Relaxed structures: Ti3TaSi8

In Ti3TaSi8, one Ti atom in 6 (site 2 of 2) was replaced by Mn or Hf. All runs used one cell of 24 atoms, in which the atoms and the lattice relaxed.

Ti3TaSi8 (C222), relaxed in PBE (VASP):
{"group": "C222", "cell": {"a": 8.285, "b": 8.581, "c": 4.821}, "sites": [["Si", "4e", 0.1643, 0, 0], ["Si", "4f", 0.1609, 0.5, 0.5], ["Si", "8l", 0.0903, 0.2518, 0.2453], ["Ta", "2d", 0, 0, 0.5], ["Ti", "2b", 0, 0.5, 0], ["Ti", "4k", 0.25, 0.25, 0.7474]]}

Mn substituting for Ti (site 2 of 2) in Ti3TaSi8 (C222), 1 in 6, spin-polarized, relaxed in PBE (VASP):
{"group": "I222", "cell": {"a": 8.248, "b": 8.557, "c": 9.513}, "sites": [["Mn", "2b", 0, 0.5, 0.5], ["Si", "4e", 0.1662, 0, 0], ["Si", "4f", 0.1602, 0, 0.5], ["Si", "8k", 0.0902, 0.2574, 0.6187], ["Si", "8k", 0.0935, 0.2512, 0.123], ["Si", "8k", 0.1604, 0.4973, 0.2524], ["Ta", "4i", 0, 0, 0.2513], ["Ti", "2d", 0, 0.5, 0], ["Ti", "8k", 0.2447, 0.253, 0.8718]]}

Hf substituting for Ti (site 2 of 2) in Ti3TaSi8 (C222), 1 in 6, relaxed in PBE (VASP):
{"group": "I222", "cell": {"a": 8.336, "b": 8.633, "c": 9.707}, "sites": [["Hf", "2b", 0, 0.5, 0.5], ["Si", "4e", 0.1594, 0, 0], ["Si", "4f", 0.1635, 0, 0.5], ["Si", "8k", 0.0893, 0.2519, 0.1225], ["Si", "8k", 0.0944, 0.2469, 0.626], ["Si", "8k", 0.1626, 0.499, 0.7539], ["Ta", "4i", 0, 0, 0.249], ["Ti", "2d", 0, 0.5, 0], ["Ti", "8k", 0.2482, 0.2513, 0.3743]]}
